Relaxed structures: Li2HfO3

Biaxial strain was applied to Li2HfO3 in the (001) plane. Positive strain is tensile. Indices refer to the conventional cell of the ordered crystal (C2/m). The atoms and the rest of the lattice relaxed, so that the only stress is the imposed one.

Li2HfO3 (C2/m), relaxed in LDA (VASP):
{"group": "C2/m", "cell": {"a": 9.341, "b": 4.123, "c": 3.15, "beta": 90.39}, "sites": [["Hf", "2a", 0, 0, 0], ["Li", "4i", 0.1557, 0.5, 0.5021], ["O", "2b", 0, 0.5, 0], ["O", "4i", 0.1424, 0, 0.5029]]}

Li2HfO3 (C2/m), +1% biaxial strain in the (001) plane, relaxed in LDA (VASP):
{"group": "C2/m", "cell": {"a": 9.435, "b": 4.165, "c": 3.139, "beta": 90.31}, "sites": [["Hf", "2a", 0, 0, 0], ["Li", "4i", 0.1559, 0.5, 0.5016], ["O", "2b", 0, 0.5, 0], ["O", "4i", 0.1418, 0, 0.5023]]}

Li2HfO3 (C2/m), +2% biaxial strain in the (001) plane, relaxed in LDA (VASP):
{"group": "C2/m", "cell": {"a": 9.528, "b": 4.206, "c": 3.129, "beta": 90.25}, "sites": [["Hf", "2a", 0, 0, 0], ["Li", "4i", 0.1559, 0.5, 0.5012], ["O", "2b", 0, 0.5, 0], ["O", "4i", 0.1412, 0, 0.5019]]}

Li2HfO3 (C2/m), +3% biaxial strain in the (001) plane, relaxed in LDA (VASP):
{"group": "C2/m", "cell": {"a": 9.621, "b": 4.247, "c": 3.119, "beta": 90.2}, "sites": [["Hf", "2a", 0, 0, 0], ["Li", "4i", 0.1558, 0.5, 0.5008], ["O", "2b", 0, 0.5, 0], ["O", "4i", 0.1405, 0, 0.5015]]}

Li2HfO3 (C2/m), +3% biaxial strain in the (001) plane, other dimensions held, relaxed in LDA (VASP):
{"group": "C2/m", "cell": {"a": 9.621, "b": 4.247, "c": 3.15, "beta": 90.57}, "sites": [["Hf", "2a", 0, 0, 0], ["Li", "4i", 0.1559, 0.5, 0.5022], ["O", "2b", 0, 0.5, 0], ["O", "4i", 0.1398, 0, 0.5041]]}
